Relaxed structures: Zr4PtIn2Ga

The In and Ga atoms of Zr4PtIn2Ga were arranged in different patterns on the sites that they share. All patterns used one cell of 16 atoms with 6 of these sites, and the atoms and the lattice relaxed.

Zr4PtIn2Ga (I4mm), relaxed in PBEsol:
{"group": "I4mm", "cell": {"a": 4.336, "c": 33.351}, "sites": [["Ga", "2a", 0, 0, 0.3783], ["Ga", "2a", 0, 0, 0.7517], ["In", "2a", 0, 0, 0.1219], ["In", "2a", 0, 0, 0.2519], ["In", "2a", 0, 0, 0.622], ["In", "2a", 0, 0, 0.8779], ["Pt", "2a", 0, 0, 0.4986], ["Pt", "2a", 0, 0, 0.9978], ["Zr", "4b", 0, 0.5, 0.0542], ["Zr", "4b", 0, 0.5, 0.1895], ["Zr", "4b", 0, 0.5, 0.3144], ["Zr", "4b", 0, 0.5, 0.4417]]}

Zr4PtIn2Ga (P4/mmm), relaxed in r2SCAN:
{"group": "P4/mmm", "cell": {"a": 3.084, "c": 16.955}, "sites": [["Ga", "1d", 0.5, 0.5, 0.5], ["In", "2h", 0.5, 0.5, 0.2481], ["Pt", "1c", 0.5, 0.5, 0], ["Zr", "2g", 0, 0, 0.1117], ["Zr", "2g", 0, 0, 0.3854]]}

Zr4PtIn2Ga (P4/mmm), relaxed in PBEsol:
{"group": "P4/mmm", "cell": {"a": 3.053, "c": 16.795}, "sites": [["Ga", "1d", 0.5, 0.5, 0.5], ["In", "2h", 0.5, 0.5, 0.2485], ["Pt", "1c", 0.5, 0.5, 0], ["Zr", "2g", 0, 0, 0.1121], ["Zr", "2g", 0, 0, 0.3853]]}

Zr4PtIn2Ga (P4mm), relaxed in r2SCAN:
{"group": "P4mm", "cell": {"a": 3.102, "c": 16.759}, "sites": [["Ga", "1a", 0, 0, 0.761], ["In", "1a", 0, 0, 0.2389], ["In", "1a", 0, 0, 0.5081], ["Pt", "1a", 0, 0, 0.9923], ["Zr", "1b", 0.5, 0.5, 0.1038], ["Zr", "1b", 0.5, 0.5, 0.373], ["Zr", "1b", 0.5, 0.5, 0.6444], ["Zr", "1b", 0.5, 0.5, 0.8785]]}

Zr4PtIn2Ga (P4mm), relaxed in PBEsol:
{"group": "P4mm", "cell": {"a": 3.063, "c": 16.68}, "sites": [["Ga", "1a", 0, 0, 0.7606], ["In", "1a", 0, 0, 0.2393], ["In", "1a", 0, 0, 0.508], ["Pt", "1a", 0, 0, 0.9924], ["Zr", "1b", 0.5, 0.5, 0.1045], ["Zr", "1b", 0.5, 0.5, 0.3726], ["Zr", "1b", 0.5, 0.5, 0.6445], ["Zr", "1b", 0.5, 0.5, 0.8781]]}
